Au2Hf2MnF14 (C2/m)

The starting structure is that of Zr2Ag2ZnF14 (C2/m), with Zn replaced by Mn, Ag replaced by Au, and Zr replaced by Hf.

Method
VASP relaxed the atoms and the lattice in PBE+U, with PBE PAW potentials (F, Mn_pv, Hf_pv, Au), a 520 eV cutoff, Gaussian smearing of 0.05 eV, U = 3.9 eV on Mn d and 4×4×3 k-points along the computed cell's own vectors. r2SCAN was run once at that geometry, with no U, from the same starting spins. The spins are collinear and spin–orbit coupling is left out, so no moment has an orbital part. An atom's moment is the part within a sphere round it, so the atoms' moments needn't add up to the cell's. In a test, such moments on V to Ni lay typically 0.2 to 0.4 μB from measured ordered moments.

Computing times, on virtual CPUs of a shared server
Method | k-points | Work | Runs | Total CPU time
PBE+U (VASP) | 4×4×3 | 1 cell of 19 atoms, relaxed | 5 | 77 min
r2SCAN (VASP) | 4×4×3 | 1 cell of 19 atoms, fixed geometry | 1 | 2.9 h
A total includes any relaxation, mostly from another method's geometry, and further runs for band edges, spin states, other properties or references, whose cells and meshes can differ.

The PBE+U formation energy is against the pure elements, each relaxed by the same method but with no U on Mn. It includes the fitted corrections of Wang et al. (2021) that the Materials Project uses: −0.462 eV for each F and −1.668 eV for each Mn. In a test on known compounds, such values lay typically 0.05 eV per atom from measured enthalpies, and over 0.18 in one case of ten. It doesn't show whether the crystal is stable against other compounds.

Structure
The crystal is monoclinic, C2/m (No. 12), with a = 9.217 Å, b = 6.694 Å, c = 9.689 Å, β = 90.4°. These and the sites are of the conventional cell, and the computed one has 19 atoms.

Element | Site | Position | Spin moment in PBE+U (μB) | Spin moment in r2SCAN (μB)
F | 2a | 0, 0, 0 | 0.00 | 0.00
F | 8j | 0.0884, 0.2888, 0.1369 | 0.02 | 0.02
F | 4i | 0.3032, 0, 0.1209 | 0.01 | 0.02
F | 4i | 0.0979, 0, 0.7248 | 0.00 | 0.00
F | 8j | 0.1751, 0.1837, 0.3683 | 0.00 | 0.00
F | 2d | 0, 1/2, 1/2 | 0.00 | 0.00
Mn | 2b | 0, 1/2, 0 | 4.69 | 4.60
Hf | 4i | 0.1040, 0, 0.1992 | 0.02 | 0.02
Au | 4i | 0.3153, 0, 0.6226 | 0.00 | 0.00

Results
Net spin moment of the 19-atom cell: PBE+U gives 5.00 μB, r2SCAN gives 4.95 μB
Formation energy: PBE+U gives −3.033 eV/atom
Volume: PBE+U gives 15.73 Å³ per atom

In PBE+U the state given has parallel spins, and a gap at the computed k-points. Its spins started with sizes of 5 μB on Mn. The crystal was relaxed from a start with parallel spins. No other order was tried, so the true one is left open. The relaxation kept the symmetry of the atoms and their starting spins. Any distortions of under 0.02 Å were then averaged out.